Mg3Bi2 (Pn-3m)

This crystal was built from Hg3As2 (Pn-3m; itself made from Cd3As2 by substitution) by replacing As by Bi, then replacing Hg by Mg.

How was it computed?
The geometry is from PBE (GPAW, 550 eV cutoff) under symmetry constraints. Values from the machine-learned potential PET-OMAD-S follow a separate relaxation.

Computing times, on virtual CPUs of a shared server
Method | k-points | One run
PBE (GPAW) | 4×4×4 | 3.1 min on 2 CPUs
PET-OMAD-S | n/a | under 1 s on 1 CPU
One run is the wall time to compute the 10-atom cell from scratch, at fixed geometry with those k-points, plus any analysis of its bands, orbitals and charges, which differs between methods.

A machine-learned potential finds that this structure, once disturbed, distorts and gains at least 51 meV per atom.

Where are the atoms?
The crystal is cubic (Pn-3m). Its primitive cell in POSCAR format:
Mg3Bi2
1.0
6.8386 0 0
0 6.8386 0
0 0 6.8386
Bi Mg
4 6
Direct
0.25 0.75 0.75
0.75 0.75 0.25
0.75 0.25 0.75
0.25 0.25 0.25
0.5 0 0.5
0.5 0.5 0
0 0.5 0
0 0 0.5
0.5 0 0
0 0.5 0.5

What does the calculation predict?
Method | Formation energy (eV/atom) | Volume per atom (Å³) | Bulk modulus (GPa)
PBE | −0.111 | 31.98 | n/a
PET-OMAD-S | −0.112 | 30.96 | 37

It has no band gap in PBE.

What has been measured?
A sample of this composition has been made, with a cell that fits P-3m1 (Matsui et al., 2019).

What is known of its stability?
At 0 K, PET-OMAD-S finds it unstable, with imaginary vibration at the zone centre (down to 42i cm⁻¹).